Computed properties of Cs2AuPCl6 (P4/mmm)

This crystal was modelled from Cs2AuSbI6 (P4/mmm; itself made from CsPbI3 by substitution) by replacing I by Cl, then replacing Sb by P.

We optimised the atoms and lattice with plane-wave PBEsol, keeping the symmetry. For comparison we relaxed it with the machine-learned potential PET-MAD-S 1.6.

Computing times, on virtual CPUs of a shared Intel Xeon (Granite Rapids) server
Method | k-points | One run
PBEsol | 6×6×3 | 82 s on 1 CPU
PET-MAD-S 1.6 | n/a | under 1 s on 1 CPU
One run is the wall time to compute the 10-atom cell from scratch, at fixed geometry with those k-points, plus any analysis of its bands, orbitals and charges, which differs between methods.

A machine-learned potential finds that this structure, once disturbed, distorts and gains at least 103 meV per atom. The density of states is a broadened average over interpolated bands, and can be 20% or more from the value at the Fermi level itself. In a related crystal, the density of states at E_F still moved on a denser k-mesh. The formation energy's elemental references include orthorhombic P. A review of the runs doubts the density of states from PBEsol, as the k-mesh, or the interpolation on it, may be too coarse.

data_Cs2AuPCl6
_symmetry_space_group_name_H-M 'P4/mmm'
_symmetry_Int_Tables_number 123
_cell_length_a 4.955
_cell_length_b 4.955
_cell_length_c 10.802
_cell_angle_alpha 90
_cell_angle_beta 90
_cell_angle_gamma 90
loop_
_atom_site_label
_atom_site_fract_x
_atom_site_fract_y
_atom_site_fract_z
P1 0 0 0.5
Cl1 0 0.5 0
Cl2 0 0 0.2808
Cl3 0 0.5 0.5
Cs1 0.5 0.5 0.2464
Au1 0 0 0

Formation energy (eV/atom): PBEsol gives −1.108, PET-MAD-S 1.6 gives −1.223
Volume per atom (Å³): PBEsol gives 26.52, PET-MAD-S 1.6 gives 27.80
Bulk modulus (GPa): PET-MAD-S 1.6 gives 28
Density of states at E_F (states/eV per atom): PBEsol gives 0.14

It has no band gap in PBEsol, and the states at the Fermi level are mainly P p and Cl p.

At 0 K, PET-MAD-S 1.6 finds it unstable, with imaginary vibration at the zone centre (down to 203i cm⁻¹).